Crystal record: IrWO5 (Amm2)

The starting structure is that of Ta2O5 (P2/m), with Ta replaced by equal parts of Ir and W in one ordered arrangement.

How was it computed?
PBEsol: plane-wave DFT (VASP), gave the structure
PET-OMat-S: machine-learned potential, relaxed for itself

Computing times, on virtual CPUs of a shared server
Method | k-points | One run
PBEsol (VASP) | 10×10×10 | 2.7 min on 2 CPUs
PET-OMat-S | n/a | under 1 s on 1 CPU
One run is the wall time to compute the 7-atom cell from scratch, at fixed geometry with those k-points, plus any analysis of its bands, orbitals and charges, which differs between methods.

The density of states is a broadened average over interpolated bands, and can be 20% or more from the value at the Fermi level itself.

Where are the atoms?
The crystal is orthorhombic (Amm2). Its primitive cell in POSCAR format:
IrWO5
1.0
3.9233 0 -0.0319
0 3.7696 0
-1.9115 0 6.1923
O W Ir
5 1 1
Direct
0.6542 0.5 0.8084
0.3453 0.5 0.1905
0.1849 0 0.8699
0.8194 0 0.1389
0.4951 0 0.4901
0.3497 0 0.1995
0.6513 0 0.8026

What is known of its stability?
At 0 K, PET-OMat-S finds no imaginary vibration in a supercell of 56 atoms.

What does the calculation predict?
Formation energy (eV/atom): PBEsol gives −1.447
Volume per atom (Å³): PBEsol gives 13.05, PET-OMat-S gives 13.62
Bulk modulus (GPa): PET-OMat-S gives 193
Density of states at E_F (states/eV per atom): PBEsol gives 0.25

It has no band gap in PBEsol, and the states at the Fermi level are mainly Ir d and O p.